Relaxed structures: CoAlCl6

The Al and Co atoms of CoAlCl6 were arranged in different patterns on the sites that they share. All patterns used one cell of 16 atoms with 4 of these sites, and the atoms and the lattice relaxed.

CoAlCl6 (C2), relaxed in r2SCAN+rVV10 (VASP):
{"group": "C2", "cell": {"a": 5.815, "b": 10.059, "c": 5.997, "beta": 108.19}, "sites": [["Al", "2a", 0, 0.3332, 0], ["Cl", "4c", 0.2161, 0.1627, 0.2288], ["Cl", "4c", 0.2434, 0.9907, 0.774], ["Cl", "4c", 0.2447, 0.8464, 0.2269], ["Co", "2a", 0, 0, 0]]}

CoAlCl6 (C2), relaxed in rev-vdW-DF2 (VASP):
{"group": "C2", "cell": {"a": 5.831, "b": 10.083, "c": 5.996, "beta": 108.19}, "sites": [["Al", "2a", 0, 0.3333, 0], ["Cl", "4c", 0.2166, 0.1621, 0.2297], ["Cl", "4c", 0.2428, 0.9912, 0.7733], ["Cl", "4c", 0.2435, 0.8464, 0.2276], ["Co", "2a", 0, 0.9999, 0]]}

CoAlCl6 (C2), relaxed in optB88-vdW (SIESTA):
{"group": "C2", "cell": {"a": 5.849, "b": 10.111, "c": 5.903, "beta": 108.74}, "sites": [["Al", "2a", 0, 0.3332, 0], ["Cl", "4c", 0.2229, 0.1615, 0.2377], ["Cl", "4c", 0.2409, 0.9935, 0.7669], ["Cl", "4c", 0.2432, 0.8449, 0.2342], ["Co", "2a", 0, 0, 0]]}

CoAlCl6 (C2/m), relaxed in rev-vdW-DF2 (VASP):
{"group": "C2/m", "cell": {"a": 11.577, "b": 10.096, "c": 5.832, "beta": 100.04}, "sites": [["Al", "4h", 0, 0.1699, 0.5], ["Cl", "4i", 0.1096, 0.5, 0.8921], ["Cl", "4i", 0.1199, 0, 0.4037], ["Cl", "8j", 0.1128, 0.1825, 0.8679], ["Cl", "8j", 0.114, 0.3275, 0.3546], ["Co", "4g", 0, 0.3364, 0]]}

CoAlCl6 (C2/m), relaxed in optB88-vdW (SIESTA):
{"group": "C2/m", "cell": {"a": 11.362, "b": 10.119, "c": 5.851, "beta": 100.1}, "sites": [["Al", "4h", 0, 0.1704, 0.5], ["Cl", "4i", 0.1136, 0.5, 0.8911], ["Cl", "4i", 0.1239, 0, 0.4005], ["Cl", "8j", 0.1161, 0.1812, 0.8716], ["Cl", "8j", 0.1172, 0.33, 0.356], ["Co", "4g", 0, 0.3368, 0]]}

CoAlCl6 (C2/c), relaxed in rev-vdW-DF2 (VASP):
{"group": "C2/c", "cell": {"a": 11.577, "b": 10.088, "c": 5.826, "beta": 100.04}, "sites": [["Al", "4e", 0, 0.0866, 0.75], ["Cl", "8f", 0.1089, 0.4275, 0.109], ["Cl", "8f", 0.1143, 0.257, 0.6448], ["Cl", "8f", 0.1179, 0.072, 0.1158], ["Co", "4e", 0, 0.4193, 0.75]]}

CoAlCl6 (C2/c), relaxed in optB88-vdW (SIESTA):
{"group": "C2/c", "cell": {"a": 11.37, "b": 10.128, "c": 5.835, "beta": 100.03}, "sites": [["Al", "4e", 0, 0.0877, 0.75], ["Cl", "8f", 0.1118, 0.426, 0.111], ["Cl", "8f", 0.1183, 0.2581, 0.6421], ["Cl", "8f", 0.1213, 0.0739, 0.1184], ["Co", "4e", 0, 0.4197, 0.75]]}
